Relaxed structures: Ta2SnS6

The Sn and Ta atoms of Ta2SnS6 were arranged in different patterns on the sites that they share. All patterns used one cell of 18 atoms with 6 of these sites, and the atoms and the lattice relaxed.

Ta2SnS6 (C2/m), relaxed in rVV10:
{"group": "C2/m", "cell": {"a": 15.996, "b": 3.549, "c": 7.6, "beta": 99.81}, "sites": [["S", "4i", 0.0113, 0.5, 0.2872], ["S", "4i", 0.1716, 0, 0.5813], ["S", "4i", 0.1766, 0, 0.1255], ["Sn", "2a", 0, 0, 0], ["Ta", "4i", 0.1581, 0.5, 0.3468]]}

Ta2SnS6 (started in C2/m), relaxed in r2SCAN+D3(BJ):
{"group": "P-1", "cell": {"a": 3.492, "b": 7.27, "c": 8.145, "alpha": 102.42, "beta": 102.38, "gamma": 90.0}, "sites": [["S", "2i", 0.1704, 0.1089, 0.3404], ["S", "2i", 0.172, 0.5923, 0.3436], ["S", "2i", 0.4866, 0.7257, 0.9732], ["Sn", "1a", 0, 0, 0], ["Ta", "2i", 0.3334, 0.6511, 0.6673]]}

Ta2SnS6 (P-1), relaxed in r2SCAN+D3(BJ):
{"group": "P-1", "cell": {"a": 7.197, "b": 7.237, "c": 8.039, "alpha": 77.39, "beta": 76.42, "gamma": 89.14}, "sites": [["S", "2i", 0.0787, 0.8403, 0.6826], ["S", "2i", 0.0838, 0.3123, 0.6765], ["S", "2i", 0.2317, 0.4981, 0.0048], ["S", "2i", 0.2423, 0.9942, 0.0041], ["S", "2i", 0.4138, 0.1576, 0.3514], ["S", "2i", 0.4322, 0.6979, 0.3176], ["Sn", "2i", 0.3341, 0.582, 0.662], ["Ta", "2i", 0.0019, 0.7533, 0.9992], ["Ta", "2i", 0.3338, 0.0772, 0.6795]]}

Ta2SnS6 (P1), P1 order, relaxed in r2SCAN+D3(BJ):
18
Lattice="0.0122 7.3254 0.1162 2.2977 -0.1058 -6.8183 -7.7926 -1.8584 -0.8077" pbc="T T T"
Sn 2.198 -0.006 -6.766
S -3.031 1.698 -6.762
S -3.122 5.447 -6.515
S -5.987 0.067 -5.839
S -5.909 3.457 -5.808
Ta -3.563 3.38 -5.258
Ta -3.732 -0.25 -4.885
S -1.371 -0.214 -4.256
S -1.397 3.747 -4.207
S -4.171 1.753 -3.528
S -4.242 5.357 -3.288
Sn -1.725 1.794 -2.557
Ta -1.849 5.461 -2.364
S -7.107 0.219 -2.327
S 0.454 5.513 -1.625
S -2.522 -0.218 -0.959
S -2.282 3.652 -0.725
Ta 0.009 3.729 0.022

Ta2SnS6 (P1), Cm order, relaxed in rVV10:
18
Lattice="-0.0131 7.1251 -0.0477 2.2007 0.0418 -7.3514 -7.8903 -1.7612 -0.9715" pbc="T T T"
S -3.331 1.805 -7.383
S -3.338 5.368 -7.407
Ta 2.048 0.206 -7.286
Ta 2.042 3.769 -7.31
S -6.158 0.08 -6.52
S -6.165 3.643 -6.544
Ta -3.645 -0.127 -5.622
Ta -3.652 3.436 -5.646
S -1.451 -0.007 -4.907
S -1.458 3.556 -4.931
S -4.442 1.822 -4.06
S -4.448 5.385 -4.084
Sn -1.9 1.802 -2.792
Sn -1.906 5.365 -2.816
S -7.251 0.022 -2.49
S -7.257 3.584 -2.513
S -2.351 3.611 -0.673
S -2.345 0.049 -0.649
